Computed properties of Te3SeO12 (P4/m)

Te3SeO12 was derived from W3MoO12 (P4; itself made from WO3 by substitution) by replacing W by Te, then replacing Mo by Se.

Method
Structure relaxed by PBEsol in our DFT code. Relaxed separately: the machine-learned potential PET-OMAD-S.

Computing times, on virtual CPUs of a shared Intel Xeon (Granite Rapids) server
Method | k-points | One run
PBEsol (our DFT code) | 6×6×4 | 1.7 min on 1 CPU
r2SCAN (our DFT code) | 6×6×4 | 74 s on 1 CPU
PET-OMAD-S | n/a | under 1 s on 1 CPU
One run is the wall time to compute the 16-atom cell from scratch, at fixed geometry with those k-points, plus any analysis of its bands, orbitals and charges, which differs between methods.

A machine-learned potential finds that this structure, once disturbed, distorts and gains at least 120 meV per atom.

Structure
The crystal is tetragonal (P4/m). Its primitive cell in POSCAR format:
Te3SeO12
1.0
5.1529 0 0
0 5.1529 0
0 0 7.4999
O Se Te
12 1 3
Direct
0.3113 0.8304 0.75
0.8269 0.3267 0.25
0.3267 0.1731 0.25
0.1731 0.6733 0.25
0.8304 0.6887 0.75
0.6887 0.1696 0.75
0.1696 0.3113 0.75
0.6733 0.8269 0.25
0 0 0.9919
0.5 0.5 0.5
0 0 0.5081
0.5 0.5 0
0 0 0.75
0 0 0.25
0.5 0.5 0.25
0.5 0.5 0.75

Te has 6 O at 1.87 to 1.96 Å; Se has 6 O at 1.81 to 1.83 Å.

Stability
At 0 K, PET-OMAD-S finds it unstable, with imaginary vibration at the zone centre (down to 185i cm⁻¹).

Properties
Property | Method and value
Formation energy (eV/atom) | PBEsol gives −0.589
Volume per atom (Å³) | PBEsol gives 12.45, PET-OMAD-S gives 13.27

It has no band gap in PBEsol. In VASP, PBEsol gives a formation energy of −0.647 eV/atom.